Orthorhombic Zr4Si3GeTe2Se2 from first principles

This crystal was modelled from Zr2Si2TeSe (P4mm) by replacing 25% of the Si by Ge in an ordered pattern.

How was it computed?
We optimised the atoms and lattice with plane-wave r2SCAN in our DFT code, keeping the symmetry. For comparison we relaxed it with the hybrid HSE06 (our DFT code), PBEsol (our DFT code) and the machine-learned potential MACE-MPA-0.

Computing times, on virtual CPUs of a shared AMD EPYC server
Method | k-points | One run
r2SCAN (our DFT code) | 6×6×6 | 2.6 min on 1 CPU
PBEsol (our DFT code) | 6×6×6 | 83 s on 1 CPU
SCAN (VASP) | 6×6×6 | not given
HSE06 (our DFT code) | 6×6×6 | 2.5 min on 8 CPUs
MACE-MPA-0 | n/a | under 1 s on 1 CPU
One run is the wall time to compute the 12-atom cell from scratch, at fixed geometry with those k-points, plus any analysis of its bands, orbitals and charges, which differs between methods.

Where are the atoms?
{"space_group": "Fmm2 (No. 42)", "abc_angstrom": [7.295, 7.297, 19.115], "angles": [90, 90, 90], "sites": [["Ge", "4a", 0, 0, 0.1334], ["Si", "4a", 0, 0, 0.6334], ["Si", "8b", 0.25, 0.25, 0.1334], ["Se", "8c", 0, 0.2493, 0.3014], ["Zr", "8d", 0.252, 0, 0.247], ["Zr", "8c", 0, 0.2521, 0.0218], ["Te", "8d", 0.2509, 0, 0.4487]]}

What does the calculation predict?
Property | r2SCAN | HSE06 | PBEsol | MACE-MPA-0
Formation energy (eV/atom) | −1.039 | −1.055 | −1.013 | −0.937
Volume per atom (Å³) | 21.20 | 20.44 | 19.62 | 20.04
Bulk modulus (GPa) | n/a | n/a | 93 | 98
Shear modulus (GPa) | n/a | n/a | 67 | 70
Debye temperature from elasticity (K) | n/a | n/a | 388 | 399

It has no band gap in r2SCAN. It has none in HSE06 either.

What is known of its stability?
At 0 K, r2SCAN finds no imaginary vibration at the zone centre.